Relaxed structures: Mg6GaSb

One point defect at a time was put into Mg6GaSb: Mg vacancy (site 4 of 4); Sb vacancy; Mg-on-Sb antisite. The perfect cell has 32 atoms. Its lattice was held, and the atoms relaxed.

Mg6GaSb (Pmm2), relaxed in r2SCAN:
{"group": "Pmm2", "cell": {"a": 5.079, "b": 6.163, "c": 5.512}, "sites": [["Ga", "1d", 0.5, 0.5, 0.3352], ["Mg", "1b", 0, 0.5, 0.6481], ["Mg", "1c", 0.5, 0, 0.3403], ["Mg", "2g", 0, 0.2601, 0.1644], ["Mg", "2h", 0.5, 0.2571, 0.841], ["Sb", "1a", 0, 0, 0.6656]]}

A neutral Mg vacancy (site 4 of 4) in Mg6GaSb (Pmm2), 32-atom cell, relaxed in r2SCAN:
31
Lattice="-5.0792 -5.5118 6.1627 5.0792 -5.5118 -6.1627 5.0792 5.5118 6.1627" pbc="T T T"
Mg 5.116 -3.537 -3.054
Mg 2.54 -4.635 -1.572
Mg 2.54 -7.457 -0.095
Mg 7.619 -1.9 -0.069
Sb 0.01 -9.2 -0.005
Sb 5.121 -3.709 0.025
Mg 2.54 -1.954 0.043
Mg 2.54 0.861 1.539
Mg 0.019 -6.421 1.588
Mg 2.54 -4.673 1.571
Mg 0.009 -0.902 1.575
Mg 5.07 -0.902 1.575
Mg 7.619 0.899 1.584
Ga 7.619 -1.719 3.005
Ga 2.54 -7.351 3.055
Mg -0.007 -3.532 3.11
Mg 5.086 -3.532 3.11
Ga 2.54 -1.835 3.092
Mg 5.042 1.975 3.109
Mg -0.236 -6.298 4.541
Mg 2.54 -4.723 4.55
Mg 0.006 -0.882 4.546
Mg 5.073 -0.882 4.546
Mg 2.54 0.85 4.604
Sb -0.01 -3.688 6.158
Mg 2.54 -1.886 6.168
Sb 5.038 1.802 6.187
Mg -0.019 -0.909 7.751
Mg 2.54 0.817 8.004
Ga 2.54 -1.936 9.24
Mg 0.236 -0.786 10.703

A neutral Mg vacancy (site 4 of 4) in Mg6GaSb (Pmm2), 32-atom cell, relaxed in PBEsol:
31
Lattice="-5.0903 -5.4764 6.179 5.0903 -5.4764 -6.179 5.0903 5.4764 6.179" pbc="T T T"
Mg 5.128 -3.523 -3.063
Mg 2.545 -4.598 -1.58
Mg 2.545 -7.417 -0.119
Mg 7.635 -1.881 -0.069
Sb 0.008 -9.138 -0.002
Sb 5.135 -3.695 0.028
Mg 2.545 -1.932 0.037
Mg 2.545 0.866 1.534
Mg 0.021 -6.389 1.593
Mg 2.545 -4.636 1.575
Mg 0.01 -0.907 1.575
Mg 5.08 -0.907 1.575
Mg 7.635 0.898 1.584
Ga 7.635 -1.709 3.016
Ga 2.545 -7.289 3.062
Mg -0.007 -3.518 3.125
Mg 5.097 -3.518 3.125
Ga 2.545 -1.813 3.096
Mg 5.052 1.953 3.116
Mg -0.245 -6.265 4.556
Mg 2.545 -4.678 4.565
Mg 0.011 -0.882 4.561
Mg 5.079 -0.882 4.561
Mg 2.545 0.861 4.605
Sb -0.008 -3.662 6.177
Mg 2.545 -1.859 6.188
Sb 5.045 1.782 6.207
Mg -0.021 -0.912 7.772
Mg 2.545 0.823 8.06
Ga 2.545 -1.925 9.255
Mg 0.245 -0.789 10.735

A neutral Sb vacancy in Mg6GaSb (Pmm2), 32-atom cell, relaxed in r2SCAN:
{"group": "Imm2", "cell": {"a": 10.158, "b": 12.325, "c": 11.024}, "sites": [["Ga", "8e", 0.2455, 0.2478, 0.6695], ["Mg", "4c", 0.2362, 0, 0.6753], ["Mg", "4c", 0.2463, 0.5, 0.6695], ["Mg", "4d", 0, 0.127, 0.0766], ["Mg", "4d", 0, 0.1273, 0.5772], ["Mg", "4d", 0, 0.2383, 0.8222], ["Mg", "4d", 0, 0.249, 0.3233], ["Mg", "4d", 0, 0.3696, 0.0859], ["Mg", "4d", 0, 0.3711, 0.5834], ["Mg", "8e", 0.2495, 0.1289, 0.4201], ["Mg", "8e", 0.2496, 0.3742, 0.4216], ["Sb", "2a", 0, 0, 0.3234], ["Sb", "2b", 0, 0.5, 0.3213], ["Sb", "2b", 0, 0.5, 0.8503]]}

A neutral Sb vacancy in Mg6GaSb (Pmm2), 32-atom cell, relaxed in PBEsol:
{"group": "Imm2", "cell": {"a": 10.181, "b": 12.358, "c": 10.953}, "sites": [["Ga", "8e", 0.2462, 0.2477, 0.6682], ["Mg", "4c", 0.2381, 0, 0.6743], ["Mg", "4c", 0.2471, 0.5, 0.6688], ["Mg", "4d", 0, 0.1266, 0.5794], ["Mg", "4d", 0, 0.127, 0.0773], ["Mg", "4d", 0, 0.2399, 0.8234], ["Mg", "4d", 0, 0.2489, 0.3243], ["Mg", "4d", 0, 0.3701, 0.0864], ["Mg", "4d", 0, 0.3709, 0.5838], ["Mg", "8e", 0.2492, 0.126, 0.9202], ["Mg", "8e", 0.2495, 0.1292, 0.4197], ["Sb", "2a", 0, 0, 0.3252], ["Sb", "2b", 0, 0.5, 0.3252], ["Sb", "2b", 0, 0.5, 0.848]]}

A neutral Mg-on-Sb antisite in Mg6GaSb (Pmm2), 32-atom cell, relaxed in r2SCAN:
{"group": "Imm2", "cell": {"a": 10.158, "b": 12.325, "c": 11.024}, "sites": [["Ga", "8e", 0.248, 0.2501, 0.6656], ["Mg", "2a", 0, 0, 0.8389], ["Mg", "4c", 0.2459, 0, 0.6726], ["Mg", "4c", 0.2491, 0.5, 0.6688], ["Mg", "4d", 0, 0.1281, 0.5849], ["Mg", "4d", 0, 0.1308, 0.0792], ["Mg", "4d", 0, 0.2486, 0.3236], ["Mg", "4d", 0, 0.2502, 0.8231], ["Mg", "4d", 0, 0.3709, 0.5805], ["Mg", "4d", 0, 0.3725, 0.0849], ["Mg", "8e", 0.2482, 0.1273, 0.4221], ["Mg", "8e", 0.2488, 0.1281, 0.919], ["Sb", "2a", 0, 0, 0.3298], ["Sb", "2b", 0, 0.5, 0.3309], ["Sb", "2b", 0, 0.5, 0.8381]]}

A neutral Mg-on-Sb antisite in Mg6GaSb (Pmm2), 32-atom cell, relaxed in PBEsol:
{"group": "Imm2", "cell": {"a": 10.181, "b": 12.358, "c": 10.953}, "sites": [["Ga", "8e", 0.2484, 0.2494, 0.6653], ["Mg", "2a", 0, 0, 0.8385], ["Mg", "4c", 0.2474, 0, 0.6718], ["Mg", "4c", 0.2492, 0, 0.1675], ["Mg", "4d", 0, 0.1274, 0.5851], ["Mg", "4d", 0, 0.1314, 0.0803], ["Mg", "4d", 0, 0.2487, 0.3247], ["Mg", "4d", 0, 0.2504, 0.8246], ["Mg", "4d", 0, 0.3699, 0.5823], ["Mg", "4d", 0, 0.3738, 0.0857], ["Mg", "8e", 0.2482, 0.1286, 0.9182], ["Mg", "8e", 0.2494, 0.1273, 0.4208], ["Sb", "2a", 0, 0, 0.3309], ["Sb", "2b", 0, 0.5, 0.3379], ["Sb", "2b", 0, 0.5, 0.8315]]}
